Crystal record: Mo4Se5STe2 (P1)

This crystal was modelled from W2S3Te (Cm; itself made from WS2 by substitution) by replacing 83.3% of the S by Se in an ordered pattern, then replacing W by Mo.

We optimised the atoms and lattice with plane-wave r2SCAN+D3(BJ) in our DFT code. For comparison we relaxed it with the hybrid HSE06+D3(BJ) (our DFT code) and rVV10 (our DFT code).

Computing times, on virtual CPUs of a shared AMD EPYC server
Method | k-points | One run
r2SCAN+D3(BJ) (our DFT code) | 6×6×5 | 3.9 min on 2 CPUs
rVV10 (our DFT code) | 6×6×5 | 3.1 min on 2 CPUs
r2SCAN+D3(BJ)+SOC (our DFT code) | 6×6×5 | 2.7 min on 6 CPUs
TASK (VASP) | 6×6×5 | not given
DD-r2SCANH (our DFT code) | 3×3×3 | 1.9 min on 2 CPUs
HSE06+D3(BJ) (our DFT code) | 6×6×5 | 2.6 min on 8 CPUs
One run is the wall time to compute the 12-atom cell from scratch, at fixed geometry with those k-points, plus any analysis of its bands, orbitals and charges, which differs between methods. One run of DD-r2SCANH (our DFT code) leaves out the run for its permittivity.

Spin-orbit coupling is left out of the properties listed below, though the crystal holds Te. The formation energy's elemental references include the S8 molecule. HSE06+D3(BJ) (our DFT code): In tests on layered crystals, this functional made a layer's own lattice about 1% too small, and put the layers about 3% too close.

The crystal is triclinic, P1 (No. 1), with a = 6.683 Å, b = 6.683 Å, c = 6.933 Å, α = 75.7°, β = 89.6°, γ = 60.0°. Its sites are Se (0.790, 0.920, 0.740), (0.872, 0.753, 0.237), (0.372, 0.252, 0.243), (0.793, 0.420, 0.747), (0.294, 0.919, 0.748); S (0.295, 0.411, 0.764); Te (0.377, 0.742, 0.270), (0.877, 0.243, 0.269); Mo (0.005, 0.504, 0.990), (0.499, 0.009, 0.991), (0.494, 0.500, 0.989), (0.996, 0.002, 0.988).

Method | Band gap (eV) | Formation energy (eV/atom) | Volume per atom (Å³) | Harmonic-mean electron mass (m_e)
r2SCAN+D3(BJ) | 0.85 | −0.660 | 21.45 | 0.644
HSE06+D3(BJ) | 1.02 | −0.675 | 19.65 | 0.461
rVV10 | 0.68 | −0.521 | 22.33 | n/a

In r2SCAN+D3(BJ) the gap is indirect; the valence edge is mainly Mo d; the conduction edge is mainly Mo d.

At 0 K, r2SCAN+D3(BJ) finds no imaginary vibration at the zone centre.